Relaxed structures: SrNiSi2

In SrNiSi2, one Si atom in 16 was replaced by As, In or Sb. All runs used one cell of 32 atoms, in which the atoms and the lattice relaxed.

SrNiSi2 (R-3m), relaxed in vdW-DF2 (VASP):
{"group": "R-3m", "cell": {"a": 4.009, "c": 17.577}, "sites": [["Ni", "3b", 0, 0, 0.5], ["Si", "6c", 0, 0, 0.2065], ["Sr", "3a", 0, 0, 0]]}

SrNiSi2 (R-3m), relaxed in HSE06 (our DFT code):
{"group": "R-3m", "cell": {"a": 3.91, "c": 17.17}, "sites": [["Ni", "3b", 0, 0, 0.5], ["Si", "6c", 0, 0, 0.2036], ["Sr", "3a", 0, 0, 0]]}

As substituting for Si in SrNiSi2 (R-3m), 1 in 16, relaxed in r2SCAN (our DFT code):
{"group": "R3m", "cell": {"a": 7.822, "c": 34.393}, "sites": [["As", "3a", 0, 0, 0.8937], ["Ni", "3a", 0, 0, 0.2497], ["Ni", "3a", 0, 0, 0.7498], ["Ni", "9b", 0.0002, 0.5001, 0.2508], ["Ni", "9b", 0.1668, 0.3335, 0.0832], ["Si", "3a", 0, 0, 0.1016], ["Si", "3a", 0, 0, 0.3982], ["Si", "3a", 0, 0, 0.6024], ["Si", "9b", 0.1667, 0.3334, 0.7315], ["Si", "9b", 0.1667, 0.3335, 0.4354], ["Si", "9b", 0.1668, 0.3335, 0.2312], ["Si", "9b", 0.1702, 0.3404, 0.9363], ["Sr", "3a", 0, 0, 0.4998], ["Sr", "3a", 0, 0, 0.9998], ["Sr", "9b", 0.1671, 0.3342, 0.3339], ["Sr", "9b", 0.1684, 0.3369, 0.8327]]}

As substituting for Si in SrNiSi2 (R-3m), 1 in 16, relaxed in PBEsol (our DFT code):
{"group": "R3m", "cell": {"a": 7.789, "c": 33.883}, "sites": [["As", "3a", 0, 0, 0.1064], ["Ni", "3a", 0, 0, 0.2502], ["Ni", "3a", 0, 0, 0.7506], ["Ni", "9b", 0.0002, 0.5001, 0.2501], ["Ni", "9b", 0.1667, 0.3335, 0.0824], ["Si", "3a", 0, 0, 0.397], ["Si", "3a", 0, 0, 0.6023], ["Si", "3a", 0, 0, 0.8979], ["Si", "9b", 0.0001, 0.5001, 0.6023], ["Si", "9b", 0.0002, 0.5001, 0.8974], ["Si", "9b", 0.0007, 0.5003, 0.1027], ["Si", "9b", 0.0066, 0.5033, 0.3966], ["Sr", "3a", 0, 0, 0.0002], ["Sr", "3a", 0, 0, 0.5003], ["Sr", "9b", 0.001, 0.5005, 0.9995], ["Sr", "9b", 0.0035, 0.5018, 0.5006]]}

As substituting for Si in SrNiSi2 (R-3m), 1 in 16, relaxed in vdW-DF2 (VASP):
{"group": "R3m", "cell": {"a": 8.037, "c": 35.216}, "sites": [["As", "3a", 0, 0, 0.1081], ["Ni", "3a", 0, 0, 0.2502], ["Ni", "3a", 0, 0, 0.75], ["Ni", "9b", 0.0003, 0.5002, 0.2502], ["Ni", "9b", 0.1678, 0.3357, 0.0822], ["Si", "3a", 0, 0, 0.3959], ["Si", "3a", 0, 0, 0.603], ["Si", "3a", 0, 0, 0.8975], ["Si", "9b", 0.0002, 0.5001, 0.8968], ["Si", "9b", 0.0005, 0.5002, 0.6032], ["Si", "9b", 0.0096, 0.5048, 0.3959], ["Si", "9b", 0.1667, 0.3334, 0.4365], ["Sr", "3a", 0, 0, 0.0006], ["Sr", "3a", 0, 0, 0.5001], ["Sr", "9b", 0.0013, 0.5006, 0.9993], ["Sr", "9b", 0.0054, 0.5027, 0.5008]]}

As substituting for Si in SrNiSi2 (R-3m), 1 in 16, relaxed in HSE06 (our DFT code):
{"group": "R3m", "cell": {"a": 7.822, "c": 34.399}, "sites": [["As", "3a", 0, 0, 0.8944], ["Ni", "3a", 0, 0, 0.2494], ["Ni", "3a", 0, 0, 0.7499], ["Ni", "9b", 0.1668, 0.3336, 0.0832], ["Ni", "9b", 0.1668, 0.3337, 0.5841], ["Si", "3a", 0, 0, 0.1016], ["Si", "3a", 0, 0, 0.3983], ["Si", "3a", 0, 0, 0.6024], ["Si", "9b", 0.1667, 0.3334, 0.7316], ["Si", "9b", 0.1668, 0.3335, 0.4353], ["Si", "9b", 0.1668, 0.3336, 0.2312], ["Si", "9b", 0.1704, 0.3408, 0.9361], ["Sr", "3a", 0, 0, 0.4997], ["Sr", "3a", 0, 0, 0], ["Sr", "9b", 0.1671, 0.3343, 0.3339], ["Sr", "9b", 0.1684, 0.3368, 0.8327]]}

In substituting for Si in SrNiSi2 (R-3m), 1 in 16, relaxed in r2SCAN (our DFT code):
{"group": "R3m", "cell": {"a": 7.873, "c": 34.59}, "sites": [["In", "3a", 0, 0, 0.1088], ["Ni", "3a", 0, 0, 0.2508], ["Ni", "3a", 0, 0, 0.7481], ["Ni", "9b", 0.0001, 0.5001, 0.251], ["Ni", "9b", 0.1728, 0.3457, 0.0785], ["Si", "3a", 0, 0, 0.3964], ["Si", "3a", 0, 0, 0.602], ["Si", "3a", 0, 0, 0.9002], ["Si", "9b", 0.0038, 0.5019, 0.398], ["Si", "9b", 0.167, 0.334, 0.4342], ["Si", "9b", 0.1671, 0.3342, 0.9358], ["Si", "9b", 0.1672, 0.3345, 0.2318], ["Sr", "3a", 0, 0, 0.0008], ["Sr", "3a", 0, 0, 0.4989], ["Sr", "9b", 0.0127, 0.5064, 0.5025], ["Sr", "9b", 0.1672, 0.3345, 0.3329]]}

In substituting for Si in SrNiSi2 (R-3m), 1 in 16, relaxed in PBEsol (our DFT code):
{"group": "R3m", "cell": {"a": 7.84, "c": 34.058}, "sites": [["In", "3a", 0, 0, 0.3905], ["Ni", "3a", 0, 0, 0.2493], ["Ni", "3a", 0, 0, 0.7516], ["Ni", "9b", 0.0117, 0.5059, 0.7548], ["Ni", "9b", 0.1668, 0.3336, 0.5823], ["Si", "3a", 0, 0, 0.1043], ["Si", "3a", 0, 0, 0.6], ["Si", "3a", 0, 0, 0.8976], ["Si", "9b", 0.0003, 0.5002, 0.3987], ["Si", "9b", 0.0009, 0.5005, 0.6021], ["Si", "9b", 0.0012, 0.5006, 0.8971], ["Si", "9b", 0.1684, 0.3368, 0.4358], ["Sr", "3a", 0, 0, 0.001], ["Sr", "3a", 0, 0, 0.4993], ["Sr", "9b", 0.0013, 0.5007, 0.5005], ["Sr", "9b", 0.1737, 0.3474, 0.3308]]}

In substituting for Si in SrNiSi2 (R-3m), 1 in 16, relaxed in vdW-DF2 (VASP):
{"group": "R3m", "cell": {"a": 8.088, "c": 35.407}, "sites": [["In", "3a", 0, 0, 0.1105], ["Ni", "3a", 0, 0, 0.2511], ["Ni", "3a", 0, 0, 0.7475], ["Ni", "9b", 0.0002, 0.5001, 0.2513], ["Ni", "9b", 0.1738, 0.3476, 0.078], ["Si", "3a", 0, 0, 0.3945], ["Si", "3a", 0, 0, 0.6031], ["Si", "3a", 0, 0, 0.8994], ["Si", "9b", 0.0046, 0.5023, 0.3965], ["Si", "9b", 0.167, 0.334, 0.9371], ["Si", "9b", 0.1677, 0.3354, 0.2306], ["Si", "9b", 0.1679, 0.3358, 0.4354], ["Sr", "3a", 0, 0, 0.0011], ["Sr", "3a", 0, 0, 0.4986], ["Sr", "9b", 0.0133, 0.5066, 0.5031], ["Sr", "9b", 0.1676, 0.3352, 0.3327]]}

In substituting for Si in SrNiSi2 (R-3m), 1 in 16, relaxed in HSE06 (our DFT code):
{"group": "R3m", "cell": {"a": 7.885, "c": 34.549}, "sites": [["In", "3a", 0, 0, 0.8917], ["Ni", "3a", 0, 0, 0.2518], ["Ni", "3a", 0, 0, 0.7493], ["Ni", "9b", 0.0131, 0.5066, 0.2546], ["Ni", "9b", 0.1667, 0.3334, 0.0824], ["Si", "3a", 0, 0, 0.0996], ["Si", "3a", 0, 0, 0.3982], ["Si", "3a", 0, 0, 0.6034], ["Si", "9b", 0.0008, 0.5004, 0.8994], ["Si", "9b", 0.0009, 0.5005, 0.3978], ["Si", "9b", 0.0014, 0.5007, 0.1012], ["Si", "9b", 0.1688, 0.3376, 0.9352], ["Sr", "3a", 0, 0, 0.5012], ["Sr", "3a", 0, 0, 0.9991], ["Sr", "9b", 0.0012, 0.5006, 0.0004], ["Sr", "9b", 0.1728, 0.3456, 0.8308]]}

Sb substituting for Si in SrNiSi2 (R-3m), 1 in 16, relaxed in r2SCAN (our DFT code):
{"group": "R3m", "cell": {"a": 7.855, "c": 34.643}, "sites": [["Ni", "3a", 0, 0, 0.2507], ["Ni", "3a", 0, 0, 0.7502], ["Ni", "9b", 0.0004, 0.5002, 0.2509], ["Ni", "9b", 0.1705, 0.341, 0.0796], ["Sb", "3a", 0, 0, 0.108], ["Si", "3a", 0, 0, 0.3965], ["Si", "3a", 0, 0, 0.6019], ["Si", "3a", 0, 0, 0.8999], ["Si", "9b", 0.0004, 0.5002, 0.1017], ["Si", "9b", 0.01, 0.505, 0.3965], ["Si", "9b", 0.167, 0.334, 0.9355], ["Si", "9b", 0.167, 0.3341, 0.2315], ["Sr", "3a", 0, 0, 0.0001], ["Sr", "3a", 0, 0, 0.4997], ["Sr", "9b", 0.0007, 0.5003, 0.9991], ["Sr", "9b", 0.0126, 0.5063, 0.5028]]}

Sb substituting for Si in SrNiSi2 (R-3m), 1 in 16, relaxed in PBEsol (our DFT code):
{"group": "R3m", "cell": {"a": 7.824, "c": 34.107}, "sites": [["Ni", "3a", 0, 0, 0.2506], ["Ni", "3a", 0, 0, 0.7506], ["Ni", "9b", 0.0005, 0.5003, 0.7509], ["Ni", "9b", 0.1703, 0.3407, 0.5795], ["Sb", "3a", 0, 0, 0.6085], ["Si", "3a", 0, 0, 0.1024], ["Si", "3a", 0, 0, 0.3997], ["Si", "3a", 0, 0, 0.8959], ["Si", "9b", 0.001, 0.5005, 0.6021], ["Si", "9b", 0.0097, 0.5049, 0.896], ["Si", "9b", 0.167, 0.3339, 0.731], ["Si", "9b", 0.1671, 0.3342, 0.436], ["Sr", "3a", 0, 0, 0.5002], ["Sr", "3a", 0, 0, 0.9998], ["Sr", "9b", 0.0007, 0.5003, 0.4991], ["Sr", "9b", 0.0134, 0.5067, 0.0027]]}

Sb substituting for Si in SrNiSi2 (R-3m), 1 in 16, relaxed in vdW-DF2 (VASP):
{"group": "R3m", "cell": {"a": 8.072, "c": 35.456}, "sites": [["Ni", "3a", 0, 0, 0.2507], ["Ni", "3a", 0, 0, 0.7503], ["Ni", "9b", 0.0006, 0.5003, 0.2509], ["Ni", "9b", 0.1718, 0.3435, 0.0795], ["Sb", "3a", 0, 0, 0.109], ["Si", "3a", 0, 0, 0.3945], ["Si", "3a", 0, 0, 0.6031], ["Si", "3a", 0, 0, 0.8991], ["Si", "9b", 0.012, 0.506, 0.3952], ["Si", "9b", 0.1668, 0.3336, 0.9368], ["Si", "9b", 0.1669, 0.3337, 0.4362], ["Si", "9b", 0.1673, 0.3345, 0.2304], ["Sr", "3a", 0, 0, 0.0004], ["Sr", "3a", 0, 0, 0.4996], ["Sr", "9b", 0.001, 0.5005, 0.9988], ["Sr", "9b", 0.0137, 0.5069, 0.5033]]}

Sb substituting for Si in SrNiSi2 (R-3m), 1 in 16, relaxed in HSE06 (our DFT code):
{"group": "R3m", "cell": {"a": 7.858, "c": 34.621}, "sites": [["Ni", "3a", 0, 0, 0.2504], ["Ni", "3a", 0, 0, 0.7506], ["Ni", "9b", 0.0004, 0.5002, 0.2508], ["Ni", "9b", 0.1705, 0.3409, 0.0799], ["Sb", "3a", 0, 0, 0.1074], ["Si", "3a", 0, 0, 0.3965], ["Si", "3a", 0, 0, 0.6018], ["Si", "3a", 0, 0, 0.9], ["Si", "9b", 0.0006, 0.5003, 0.1016], ["Si", "9b", 0.0109, 0.5055, 0.3967], ["Si", "9b", 0.167, 0.3341, 0.9353], ["Si", "9b", 0.167, 0.3341, 0.2317], ["Sr", "3a", 0, 0, 0.0001], ["Sr", "3a", 0, 0, 0.4998], ["Sr", "9b", 0.0007, 0.5004, 0.999], ["Sr", "9b", 0.012, 0.506, 0.5028]]}
